Crystal record: MnFeRuNi5 (Pmm2)

MnFeRuNi5 was derived from MnFeCoNi5 (Pmm2; itself made from Ni3Fe by substitution) by replacing Co by Ru.

The geometry is from PBEsol (Quantum ESPRESSO, 45 Ry cutoff) under symmetry constraints. Values from the machine-learned potential PET-OMat-S follow a separate relaxation.

Computing times, on virtual CPUs of a shared server
Method | k-points | One run
PBEsol (Quantum ESPRESSO) | 10×11×5 | 6.4 min on 16 CPUs
PET-OMat-S | n/a | under 1 s on 1 CPU
One run is the wall time to compute the 8-atom cell from scratch, at fixed geometry with those k-points, plus any analysis of its bands, orbitals and charges, which differs between methods.

The density of states is a broadened average over interpolated bands, and can be 20% or more from the value at the Fermi level itself. The formation energy's elemental references include antiferromagnetic fcc Mn. The spins were started parallel, and another order may lie lower.

The crystal is orthorhombic (Pmm2). Its primitive cell in POSCAR format:
MnFeRuNi5
1.0
0 3.5822 0
3.5235 0 0
0 0 -6.9985
Mn Fe Ru Ni
1 1 1 5
Direct
0 0 0.4965
0 0 0.0057
0 0.5 0.7505
0.5 0 0.7524
0.5 0.5 0.0046
0 0.5 0.248
0.5 0 0.2477
0.5 0.5 0.4946

Formation energy (eV/atom): PBEsol gives −0.010, PET-OMat-S gives −0.027
Spin moment per atom (μB): PBEsol gives 0.93
Volume per atom (Å³): PBEsol gives 11.04, PET-OMat-S gives 11.51
Bulk modulus (GPa): PET-OMat-S gives 171
Density of states at E_F (states/eV per atom): PBEsol gives 1.07

It has no band gap in PBEsol, and the states at the Fermi level are mainly Ni d and Ru d.

At 0 K, PET-OMat-S finds no imaginary vibration in a supercell of 32 atoms.